In7NP3As3 (Imm2)

The starting structure is that of InAs (F-43m), with 3/7 of the As replaced by P and 1/7 of the As replaced by N in one ordered arrangement.

The geometry is from PBEsol (VASP, 520 eV cutoff) under symmetry constraints. Values from the machine-learned potential SevenNet-l3i5+D3(BJ) follow a separate relaxation.

Computing times, on virtual CPUs of a shared server
Method | k-points | One run
PBEsol (VASP) | 6×6×6 | 3.5 min on 8 CPUs
SevenNet-l3i5+D3(BJ) | n/a | under 1 s on 1 CPU
One run is the wall time to compute the 14-atom cell from scratch, at fixed geometry with those k-points, plus any analysis of its bands, orbitals and charges, which differs between methods.

The formation energy's elemental references include orthorhombic P.

The crystal is orthorhombic, Imm2 (No. 44), with a = 4.144 Å, b = 4.147 Å, c = 40.441 Å. Its sites are N 2a (0, 0, 0.1407); P 2a (0, 0, 0.0083), 2a (0, 0, 0.2790), 2a (0, 0, 0.5809); As 2a (0, 0, 0.4327), 2a (0, 0, 0.8546), 2a (0, 0, 0.7038); In 2b (0, 1/2, 0.4718), 2b (1/2, 0, 0.3936), 2b (0, 1/2, 0.3155), 2b (1/2, 0, 0.2424), 2b (0, 1/2, 0.1649), 2b (1/2, 0, 0.1169), 2b (0, 1/2, 0.0448).

Formation energy (eV/atom): PBEsol gives −0.100, SevenNet-l3i5+D3(BJ) gives −0.100
Volume per atom (Å³): PBEsol gives 24.82, SevenNet-l3i5+D3(BJ) gives 24.92
Bulk modulus (GPa): SevenNet-l3i5+D3(BJ) gives 66

It has no band gap in PBEsol.

At 0 K, SevenNet-l3i5+D3(BJ) finds no imaginary vibration in a supercell of 56 atoms.